Relaxed structures: SnS2

The amount of Au in SnS2 was varied, by putting it in place of one Sn atom in cells of 24 and 12 atoms. In each cell the atoms and the lattice relaxed.

Au substituting for Sn in SnS2 (Fd-3m), 12.5% Au, relaxed in r2SCAN (our DFT code):
24
Lattice="5.1685 -0.0103 -5.2425 5.1829 -0.0038 5.2568 0.0141 -10.3575 -0.0063" pbc="T T T"
S 6.447 -6.46 -3.947
S 6.434 -9.094 -1.356
S 3.872 -6.484 -1.352
Sn 3.889 -9.07 -1.316
S 1.345 -9.047 -1.275
Sn 1.303 -6.508 -1.287
S 1.275 -3.932 -1.284
S 6.49 -3.851 -1.341
S 3.893 -1.299 -1.273
Sn 6.462 -1.275 -1.338
S 9.078 -6.469 -1.248
S 4.027 -9.088 1.267
Au 6.481 -9.072 1.313
Sn 9.057 -6.487 1.331
Sn 1.298 -3.887 1.309
S 9.063 -3.92 1.277
S 1.318 -1.323 1.322
Sn 3.891 -1.3 1.301
S 6.465 -1.128 1.257
S 8.935 -9.057 1.359
S 6.483 -6.659 1.375
S 3.885 -3.867 1.355
Sn 3.89 -3.888 3.937
S 3.87 -1.318 3.88

Au substituting for Sn in SnS2 (Fd-3m), 12.5% Au, relaxed in PBEsol (our DFT code):
24
Lattice="5.1329 -0.0082 -5.1884 5.1455 -0.0064 5.2009 0.0145 -10.2828 -0.0017" pbc="T T T"
Sn 3.852 -6.435 -3.88
S 6.419 -6.43 -3.887
S 1.319 -8.997 -1.283
Sn 3.863 -9.005 -1.299
S 6.407 -9.012 -1.314
Sn 1.296 -6.457 -1.273
S 3.861 -6.422 -1.313
S 9.002 -6.435 -1.252
S 1.282 -3.888 -1.288
S 6.429 -3.839 -1.307
S 3.85 -1.305 -1.282
Sn 6.415 -1.269 -1.322
S 3.982 -9.01 1.273
Au 6.435 -9.008 1.302
S 8.889 -9.006 1.331
S 6.427 -6.608 1.343
Sn 1.289 -3.859 1.297
S 3.871 -3.854 1.322
S 8.985 -3.879 1.284
S 1.292 -1.297 1.292
Sn 3.859 -1.292 1.285
S 6.429 -1.124 1.262
Sn 3.862 -3.862 3.897
S 3.855 -1.298 3.858

Au substituting for Sn in SnS2 (Fd-3m), 12.5% Au, relaxed in HSE06 (VASP):
24
Lattice="5.1639 -0.0126 -5.2483 5.1656 -0.0053 5.2502 0.0178 -10.323 -0.0072" pbc="T T T"
S 6.432 -6.435 -3.959
Sn 3.872 -6.464 -3.928
S 6.407 -9.071 -1.369
S 3.861 -6.466 -1.367
S 6.487 -3.833 -1.36
Sn 6.448 -1.27 -1.353
S 1.365 -9.012 -1.273
Sn 3.886 -9.042 -1.321
Sn 1.306 -6.491 -1.282
S 1.268 -3.928 -1.275
S 3.894 -1.295 -1.268
S 9.071 -6.447 -1.247
S 4.036 -9.065 1.245
S 6.446 -1.108 1.236
Au 6.469 -9.044 1.304
Sn 1.295 -3.874 1.307
S 9.051 -3.916 1.255
S 1.322 -1.326 1.324
Sn 3.882 -1.297 1.293
S 8.902 -9.024 1.363
S 6.474 -6.657 1.379
S 3.869 -3.85 1.361
Sn 3.878 -3.877 3.932
S 3.85 -1.319 3.862

Au substituting for Sn in SnS2 (Fd-3m), 25% Au, relaxed in r2SCAN (our DFT code):
{"group": "R-3m", "cell": {"a": 7.322, "c": 17.908}, "sites": [["Au", "3b", 0, 0, 0.5], ["S", "6c", 0, 0, 0.2514], ["S", "18h", 0.0136, 0.5068, 0.2489], ["Sn", "9e", 0, 0.5, 0]]}

Au substituting for Sn in SnS2 (Fd-3m), 25% Au, relaxed in PBEsol (our DFT code):
{"group": "R-3m", "cell": {"a": 7.26, "c": 17.748}, "sites": [["Au", "3a", 0, 0, 0], ["S", "6c", 0, 0, 0.2502], ["S", "18h", 0.0113, 0.5056, 0.7479], ["Sn", "9d", 0, 0.5, 0.5]]}

Au substituting for Sn in SnS2 (Fd-3m), 25% Au, relaxed in HSE06 (VASP):
{"group": "R-3m", "cell": {"a": 7.303, "c": 17.86}, "sites": [["Au", "3b", 0, 0, 0.5], ["S", "6c", 0, 0, 0.2521], ["S", "18h", 0.0159, 0.5079, 0.249], ["Sn", "9e", 0, 0.5, 0]]}
